Relaxed structures: Rb2InScS4

In Rb2InScS4, every Sc atom was replaced by Al, Ga, La or Lu. Each began in the structure of Rb2InScS4, and the atoms and the lattice relaxed within its symmetry.

Rb2InScS4 (P2/m), relaxed in optPBE-vdW (VASP):
{"group": "P2/m", "cell": {"a": 6.853, "b": 3.911, "c": 7.96, "beta": 106.95}, "sites": [["In", "1f", 0, 0.5, 0.5], ["Rb", "1a", 0, 0, 0], ["Rb", "1e", 0.5, 0.5, 0], ["S", "2m", 0.2324, 0, 0.686], ["S", "2n", 0.2803, 0.5, 0.313], ["Sc", "1g", 0.5, 0, 0.5]]}

Rb2InAlS4 (P2/m), relaxed in PBEsol (our DFT code):
{"group": "P2/m", "cell": {"a": 6.542, "b": 3.769, "c": 7.789, "beta": 106.17}, "sites": [["Al", "1g", 0.5, 0, 0.5], ["In", "1f", 0, 0.5, 0.5], ["Rb", "1a", 0, 0, 0], ["Rb", "1e", 0.5, 0.5, 0], ["S", "2m", 0.2458, 0, 0.6818], ["S", "2n", 0.2894, 0.5, 0.3217]]}

Rb2InAlS4 (P2/m), relaxed in optPBE-vdW (VASP):
{"group": "P2/m", "cell": {"a": 6.652, "b": 3.835, "c": 7.905, "beta": 106.15}, "sites": [["Al", "1g", 0.5, 0, 0.5], ["In", "1f", 0, 0.5, 0.5], ["Rb", "1a", 0, 0, 0], ["Rb", "1e", 0.5, 0.5, 0], ["S", "2m", 0.2467, 0, 0.6816], ["S", "2n", 0.2897, 0.5, 0.3221]]}

Rb2InGaS4 (P2/m), relaxed in PBEsol (our DFT code):
{"group": "P2/m", "cell": {"a": 6.576, "b": 3.805, "c": 7.799, "beta": 106.23}, "sites": [["Ga", "1g", 0.5, 0, 0.5], ["In", "1f", 0, 0.5, 0.5], ["Rb", "1a", 0, 0, 0], ["Rb", "1e", 0.5, 0.5, 0], ["S", "2m", 0.2424, 0, 0.6831], ["S", "2n", 0.2849, 0.5, 0.3201]]}

Rb2InGaS4 (P2/m), relaxed in optPBE-vdW (VASP):
{"group": "P2/m", "cell": {"a": 6.703, "b": 3.888, "c": 7.918, "beta": 106.28}, "sites": [["Ga", "1g", 0.5, 0, 0.5], ["In", "1f", 0, 0.5, 0.5], ["Rb", "1a", 0, 0, 0], ["Rb", "1e", 0.5, 0.5, 0], ["S", "2m", 0.242, 0, 0.6836], ["S", "2n", 0.2833, 0.5, 0.3193]]}

Rb2InLaS4 (P2/m), relaxed in PBEsol (our DFT code):
{"group": "P2/m", "cell": {"a": 7.044, "b": 4.088, "c": 7.983, "beta": 107.67}, "sites": [["In", "1f", 0, 0.5, 0.5], ["La", "1g", 0.5, 0, 0.5], ["Rb", "1a", 0, 0, 0], ["Rb", "1e", 0.5, 0.5, 0], ["S", "2m", 0.2114, 0, 0.691], ["S", "2n", 0.2527, 0.5, 0.2993]]}

Rb2InLaS4 (P2/m), relaxed in optPBE-vdW (VASP):
{"group": "P2/m", "cell": {"a": 7.166, "b": 4.16, "c": 8.106, "beta": 107.72}, "sites": [["In", "1f", 0, 0.5, 0.5], ["La", "1g", 0.5, 0, 0.5], ["Rb", "1a", 0, 0, 0], ["Rb", "1e", 0.5, 0.5, 0], ["S", "2m", 0.2138, 0, 0.6924], ["S", "2n", 0.2547, 0.5, 0.2986]]}

Rb2InLuS4 (P2/m), relaxed in PBEsol (our DFT code):
{"group": "P2/m", "cell": {"a": 6.826, "b": 3.909, "c": 7.886, "beta": 107.09}, "sites": [["In", "1f", 0, 0.5, 0.5], ["Lu", "1g", 0.5, 0, 0.5], ["Rb", "1a", 0, 0, 0], ["Rb", "1e", 0.5, 0.5, 0], ["S", "2m", 0.2252, 0, 0.6876], ["S", "2n", 0.2709, 0.5, 0.3075]]}

Rb2InLuS4 (P2/m), relaxed in optPBE-vdW (VASP):
{"group": "P2/m", "cell": {"a": 6.948, "b": 3.982, "c": 8.01, "beta": 107.12}, "sites": [["In", "1f", 0, 0.5, 0.5], ["Lu", "1g", 0.5, 0, 0.5], ["Rb", "1a", 0, 0, 0], ["Rb", "1e", 0.5, 0.5, 0], ["S", "2m", 0.2264, 0, 0.6881], ["S", "2n", 0.2719, 0.5, 0.3076]]}

Rb2InLuS4 (P2/m), held on the lattice of Rb2InScS4, relaxed in r2SCAN (our DFT code):
{"group": "P2/m", "cell": {"a": 6.782, "b": 3.876, "c": 7.934, "beta": 106.8}, "sites": [["In", "1f", 0, 0.5, 0.5], ["Lu", "1g", 0.5, 0, 0.5], ["Rb", "1a", 0, 0, 0], ["Rb", "1e", 0.5, 0.5, 0], ["S", "2m", 0.225, 0, 0.6885], ["S", "2n", 0.2695, 0.5, 0.307]]}

Rb2InLuS4 (P2/m), held on the lattice of Rb2InScS4, relaxed in PBEsol (our DFT code):
{"group": "P2/m", "cell": {"a": 6.734, "b": 3.843, "c": 7.835, "beta": 106.95}, "sites": [["In", "1f", 0, 0.5, 0.5], ["Lu", "1g", 0.5, 0, 0.5], ["Rb", "1a", 0, 0, 0], ["Rb", "1e", 0.5, 0.5, 0], ["S", "2m", 0.2261, 0, 0.6902], ["S", "2n", 0.2699, 0.5, 0.3049]]}

Rb2InLuS4 (P2/m), held on the lattice of Rb2InScS4, relaxed in optPBE-vdW (VASP):
{"group": "P2/m", "cell": {"a": 6.853, "b": 3.911, "c": 7.96, "beta": 106.95}, "sites": [["In", "1f", 0, 0.5, 0.5], ["Lu", "1g", 0.5, 0, 0.5], ["Rb", "1a", 0, 0, 0], ["Rb", "1e", 0.5, 0.5, 0], ["S", "2m", 0.2269, 0, 0.6903], ["S", "2n", 0.2709, 0.5, 0.3053]]}
